Relaxed structures: InGaAl2Sb4

In InGaAl2Sb4, one In atom in 5 was replaced by Si, Sn or Tl. All runs used one cell of 40 atoms, in which the atoms and the lattice relaxed.

InGaAl2Sb4 (I-4), relaxed in r2SCAN:
{"group": "I-4", "cell": {"a": 6.254, "c": 12.518}, "sites": [["Al", "2b", 0, 0, 0.5], ["Al", "2d", 0, 0.5, 0.75], ["Ga", "2c", 0, 0.5, 0.25], ["In", "2a", 0, 0, 0], ["Sb", "8g", 0.2387, 0.7594, 0.3706]]}

InGaAl2Sb4 (I-4), relaxed in PBEsol:
{"group": "I-4", "cell": {"a": 6.228, "c": 12.467}, "sites": [["Al", "2b", 0, 0, 0.5], ["Al", "2d", 0, 0.5, 0.75], ["Ga", "2c", 0, 0.5, 0.25], ["In", "2a", 0, 0, 0], ["Sb", "8g", 0.2388, 0.7589, 0.3706]]}

InGaAl2Sb4 (I-4), relaxed in r2SCAN+rVV10:
{"group": "I-4", "cell": {"a": 6.229, "c": 12.468}, "sites": [["Al", "2b", 0, 0, 0.5], ["Al", "2d", 0, 0.5, 0.75], ["Ga", "2c", 0, 0.5, 0.25], ["In", "2a", 0, 0, 0], ["Sb", "8g", 0.2386, 0.7592, 0.3705]]}

Si substituting for In in InGaAl2Sb4 (I-4), 1 in 5, relaxed in r2SCAN:
{"group": "I-4", "cell": {"a": 13.966, "c": 12.515}, "sites": [["Al", "2b", 0, 0, 0.5], ["Al", "2c", 0, 0.5, 0.25], ["Al", "8g", 0.0968, 0.8009, 0.7537], ["Al", "8g", 0.1026, 0.2978, 0.9974], ["Ga", "2d", 0, 0.5, 0.75], ["Ga", "8g", 0.1014, 0.8021, 0.2475], ["In", "8g", 0.0968, 0.3014, 0.499], ["Sb", "8g", 0.0425, 0.6509, 0.872], ["Sb", "8g", 0.0482, 0.144, 0.629], ["Sb", "8g", 0.0488, 0.1478, 0.1206], ["Sb", "8g", 0.0599, 0.6486, 0.3679], ["Sb", "8g", 0.2467, 0.748, 0.6316], ["Si", "2a", 0, 0, 0]]}

Si substituting for In in InGaAl2Sb4 (I-4), 1 in 5, relaxed in PBEsol:
{"group": "I-4", "cell": {"a": 13.909, "c": 12.467}, "sites": [["Al", "2b", 0, 0, 0.5], ["Al", "2c", 0, 0.5, 0.25], ["Al", "8g", 0.0966, 0.801, 0.7542], ["Al", "8g", 0.1032, 0.2978, 0.9974], ["Ga", "2d", 0, 0.5, 0.75], ["Ga", "8g", 0.1014, 0.8022, 0.2471], ["In", "8g", 0.0965, 0.3015, 0.499], ["Sb", "8g", 0.0424, 0.6506, 0.8723], ["Sb", "8g", 0.0485, 0.1441, 0.6291], ["Sb", "8g", 0.0485, 0.1478, 0.1203], ["Sb", "8g", 0.0599, 0.649, 0.3676], ["Sb", "8g", 0.2467, 0.7487, 0.6319], ["Si", "2a", 0, 0, 0]]}

Sn substituting for In in InGaAl2Sb4 (I-4), 1 in 5, relaxed in r2SCAN:
{"group": "I-4", "cell": {"a": 14.035, "c": 12.56}, "sites": [["Al", "2b", 0, 0, 0.5], ["Al", "2c", 0, 0.5, 0.25], ["Al", "8g", 0.0986, 0.7989, 0.7499], ["Al", "8g", 0.1009, 0.3006, 0.9979], ["Ga", "2d", 0, 0.5, 0.75], ["Ga", "8g", 0.102, 0.8001, 0.2508], ["In", "8g", 0.0988, 0.3004, 0.4998], ["Sb", "8g", 0.0437, 0.6512, 0.871], ["Sb", "8g", 0.0482, 0.1437, 0.6288], ["Sb", "8g", 0.052, 0.1579, 0.1303], ["Sb", "8g", 0.0573, 0.6479, 0.3701], ["Sb", "8g", 0.2452, 0.2521, 0.8703], ["Sn", "2a", 0, 0, 0]]}

Sn substituting for In in InGaAl2Sb4 (I-4), 1 in 5, relaxed in PBEsol:
{"group": "I-4", "cell": {"a": 13.976, "c": 12.511}, "sites": [["Al", "2b", 0, 0, 0.5], ["Al", "2c", 0, 0.5, 0.25], ["Al", "8g", 0.0984, 0.7989, 0.7502], ["Al", "8g", 0.1011, 0.3006, 0.9978], ["Ga", "2d", 0, 0.5, 0.75], ["Ga", "8g", 0.1022, 0.8002, 0.2506], ["In", "8g", 0.0986, 0.3005, 0.4997], ["Sb", "8g", 0.0438, 0.6508, 0.8711], ["Sb", "8g", 0.0484, 0.1438, 0.6289], ["Sb", "8g", 0.0518, 0.158, 0.1303], ["Sb", "8g", 0.0573, 0.6482, 0.3698], ["Sb", "8g", 0.2457, 0.252, 0.8703], ["Sn", "2a", 0, 0, 0]]}

Tl substituting for In in InGaAl2Sb4 (I-4), 1 in 5, relaxed in r2SCAN:
{"group": "I-4", "cell": {"a": 13.996, "c": 12.529}, "sites": [["Al", "2b", 0, 0, 0.5], ["Al", "2c", 0, 0.5, 0.25], ["Al", "8g", 0.0996, 0.3004, 0.9999], ["Al", "8g", 0.1003, 0.7996, 0.7493], ["Ga", "2d", 0, 0.5, 0.75], ["Ga", "8g", 0.1001, 0.7997, 0.2506], ["In", "8g", 0.1003, 0.2998, 0.5001], ["Sb", "8g", 0.0439, 0.6516, 0.8703], ["Sb", "8g", 0.0485, 0.1435, 0.6293], ["Sb", "8g", 0.0522, 0.1585, 0.1314], ["Sb", "8g", 0.056, 0.6483, 0.371], ["Sb", "8g", 0.2431, 0.2512, 0.871], ["Tl", "2a", 0, 0, 0]]}

Tl substituting for In in InGaAl2Sb4 (I-4), 1 in 5, relaxed in PBEsol:
{"group": "I-4", "cell": {"a": 13.938, "c": 12.478}, "sites": [["Al", "2b", 0, 0, 0.5], ["Al", "2c", 0, 0.5, 0.25], ["Al", "8g", 0.0995, 0.3004, 0.9999], ["Al", "8g", 0.1003, 0.7996, 0.7492], ["Ga", "2d", 0, 0.5, 0.75], ["Ga", "8g", 0.1001, 0.7997, 0.2506], ["In", "8g", 0.1003, 0.2998, 0.5001], ["Sb", "8g", 0.0441, 0.6514, 0.8703], ["Sb", "8g", 0.0486, 0.1437, 0.6294], ["Sb", "8g", 0.052, 0.1583, 0.1314], ["Sb", "8g", 0.0559, 0.6485, 0.371], ["Sb", "8g", 0.2432, 0.251, 0.871], ["Tl", "2a", 0, 0, 0]]}

Tl substituting for In in InGaAl2Sb4 (I-4), 1 in 5, relaxed in r2SCAN+rVV10:
{"group": "I-4", "cell": {"a": 13.938, "c": 12.479}, "sites": [["Al", "2b", 0, 0, 0.5], ["Al", "2c", 0, 0.5, 0.25], ["Al", "8g", 0.0996, 0.3004, 0.9999], ["Al", "8g", 0.1002, 0.7996, 0.7493], ["Ga", "2d", 0, 0.5, 0.75], ["Ga", "8g", 0.1001, 0.7997, 0.2506], ["In", "8g", 0.1003, 0.2998, 0.5001], ["Sb", "8g", 0.0439, 0.6514, 0.8703], ["Sb", "8g", 0.0486, 0.1435, 0.6294], ["Sb", "8g", 0.0521, 0.1584, 0.1314], ["Sb", "8g", 0.0561, 0.6484, 0.3709], ["Sb", "8g", 0.2431, 0.2511, 0.8709], ["Tl", "2a", 0, 0, 0]]}
